Relaxed structures: Cu4Zn3

In Cu4Zn3, one Zn atom in 15 (next to 6 Cu and 8 Zn) was replaced by Mg or Ga. All runs used one cell of 35 atoms, in which the atoms and the lattice relaxed.

Cu4Zn3 (I4/mmm), relaxed in r2SCAN:
{"group": "I4/mmm", "cell": {"a": 2.966, "c": 19.684}, "sites": [["Cu", "4e", 0, 0, 0.1395], ["Cu", "4e", 0, 0, 0.4294], ["Zn", "2a", 0, 0, 0], ["Zn", "4e", 0, 0, 0.2907]]}

Cu4Zn3 (I4/mmm), relaxed in r2SCAN+rVV10:
{"group": "I4/mmm", "cell": {"a": 2.951, "c": 19.621}, "sites": [["Cu", "4e", 0, 0, 0.1396], ["Cu", "4e", 0, 0, 0.4294], ["Zn", "2a", 0, 0, 0], ["Zn", "4e", 0, 0, 0.2906]]}

Mg substituting for Zn (next to 6 Cu and 8 Zn) in Cu4Zn3 (I4/mmm), 1 in 15, relaxed in r2SCAN:
{"group": "I4", "cell": {"a": 6.627, "c": 19.935}, "sites": [["Cu", "2a", 0, 0, 0.0308], ["Cu", "2a", 0, 0, 0.1709], ["Cu", "2a", 0, 0, 0.459], ["Cu", "2a", 0, 0, 0.7394], ["Cu", "8c", 0.0991, 0.7007, 0.5295], ["Cu", "8c", 0.0998, 0.6884, 0.2371], ["Cu", "8c", 0.1024, 0.7033, 0.9622], ["Cu", "8c", 0.1055, 0.7048, 0.6694], ["Mg", "2a", 0, 0, 0.309], ["Zn", "2a", 0, 0, 0.599], ["Zn", "2a", 0, 0, 0.891], ["Zn", "8c", 0.098, 0.6979, 0.0999], ["Zn", "8c", 0.1007, 0.6907, 0.393], ["Zn", "8c", 0.1062, 0.7016, 0.8091]]}

Mg substituting for Zn (next to 6 Cu and 8 Zn) in Cu4Zn3 (I4/mmm), 1 in 15, relaxed in PBEsol:
{"group": "I4", "cell": {"a": 6.626, "c": 19.728}, "sites": [["Cu", "2a", 0, 0, 0.031], ["Cu", "2a", 0, 0, 0.1709], ["Cu", "2a", 0, 0, 0.459], ["Cu", "2a", 0, 0, 0.7399], ["Cu", "8c", 0.0988, 0.7002, 0.5295], ["Cu", "8c", 0.0993, 0.6874, 0.2371], ["Cu", "8c", 0.1028, 0.7042, 0.9621], ["Cu", "8c", 0.1058, 0.7058, 0.6693], ["Mg", "2a", 0, 0, 0.309], ["Zn", "2a", 0, 0, 0.5987], ["Zn", "2a", 0, 0, 0.8906], ["Zn", "8c", 0.0978, 0.6977, 0.0999], ["Zn", "8c", 0.1001, 0.69, 0.393], ["Zn", "8c", 0.1072, 0.7016, 0.8092]]}

Mg substituting for Zn (next to 6 Cu and 8 Zn) in Cu4Zn3 (I4/mmm), 1 in 15, relaxed in r2SCAN+rVV10:
{"group": "I4", "cell": {"a": 6.597, "c": 19.847}, "sites": [["Cu", "2a", 0, 0, 0.0309], ["Cu", "2a", 0, 0, 0.1709], ["Cu", "2a", 0, 0, 0.4591], ["Cu", "2a", 0, 0, 0.7397], ["Cu", "8c", 0.099, 0.7003, 0.5295], ["Cu", "8c", 0.0997, 0.6884, 0.2372], ["Cu", "8c", 0.1025, 0.7037, 0.9621], ["Cu", "8c", 0.1054, 0.705, 0.6694], ["Mg", "2a", 0, 0, 0.3091], ["Zn", "2a", 0, 0, 0.5988], ["Zn", "2a", 0, 0, 0.8906], ["Zn", "8c", 0.098, 0.6979, 0.0999], ["Zn", "8c", 0.1004, 0.6908, 0.3928], ["Zn", "8c", 0.1062, 0.7015, 0.8093]]}

Ga substituting for Zn (next to 6 Cu and 8 Zn) in Cu4Zn3 (I4/mmm), 1 in 15, relaxed in r2SCAN:
{"group": "I4", "cell": {"a": 6.63, "c": 19.773}, "sites": [["Cu", "2a", 0, 0, 0.0296], ["Cu", "2a", 0, 0, 0.1702], ["Cu", "2a", 0, 0, 0.4608], ["Cu", "2a", 0, 0, 0.7388], ["Cu", "8c", 0.0994, 0.6994, 0.5295], ["Cu", "8c", 0.0999, 0.6983, 0.2392], ["Cu", "8c", 0.1002, 0.7004, 0.6703], ["Cu", "8c", 0.1012, 0.7008, 0.9609], ["Ga", "2a", 0, 0, 0.3073], ["Zn", "2a", 0, 0, 0.5997], ["Zn", "2a", 0, 0, 0.8912], ["Zn", "8c", 0.0979, 0.7019, 0.8094], ["Zn", "8c", 0.1001, 0.7001, 0.0999], ["Zn", "8c", 0.1002, 0.6981, 0.3914]]}

Ga substituting for Zn (next to 6 Cu and 8 Zn) in Cu4Zn3 (I4/mmm), 1 in 15, relaxed in PBEsol:
{"group": "I4", "cell": {"a": 6.667, "c": 19.351}, "sites": [["Cu", "2a", 0, 0, 0.0296], ["Cu", "2a", 0, 0, 0.1702], ["Cu", "2a", 0, 0, 0.4602], ["Cu", "2a", 0, 0, 0.7391], ["Cu", "8c", 0.0994, 0.6996, 0.5294], ["Cu", "8c", 0.0998, 0.6979, 0.2396], ["Cu", "8c", 0.1006, 0.7006, 0.6704], ["Cu", "8c", 0.1014, 0.7009, 0.9606], ["Ga", "2a", 0, 0, 0.3074], ["Zn", "2a", 0, 0, 0.5997], ["Zn", "2a", 0, 0, 0.8912], ["Zn", "8c", 0.0983, 0.7022, 0.8096], ["Zn", "8c", 0.1, 0.6999, 0.0999], ["Zn", "8c", 0.1001, 0.6976, 0.3912]]}

Ga substituting for Zn (next to 6 Cu and 8 Zn) in Cu4Zn3 (I4/mmm), 1 in 15, relaxed in r2SCAN+rVV10:
{"group": "I4", "cell": {"a": 6.603, "c": 19.674}, "sites": [["Cu", "2a", 0, 0, 0.0297], ["Cu", "2a", 0, 0, 0.1702], ["Cu", "2a", 0, 0, 0.4607], ["Cu", "2a", 0, 0, 0.7391], ["Cu", "8c", 0.0993, 0.6992, 0.5294], ["Cu", "8c", 0.0999, 0.6983, 0.2393], ["Cu", "8c", 0.1002, 0.7006, 0.6703], ["Cu", "8c", 0.1012, 0.7012, 0.9608], ["Ga", "2a", 0, 0, 0.3075], ["Zn", "2a", 0, 0, 0.5996], ["Zn", "2a", 0, 0, 0.8908], ["Zn", "8c", 0.098, 0.7016, 0.8096], ["Zn", "8c", 0.1, 0.698, 0.3913], ["Zn", "8c", 0.1001, 0.7, 0.0999]]}
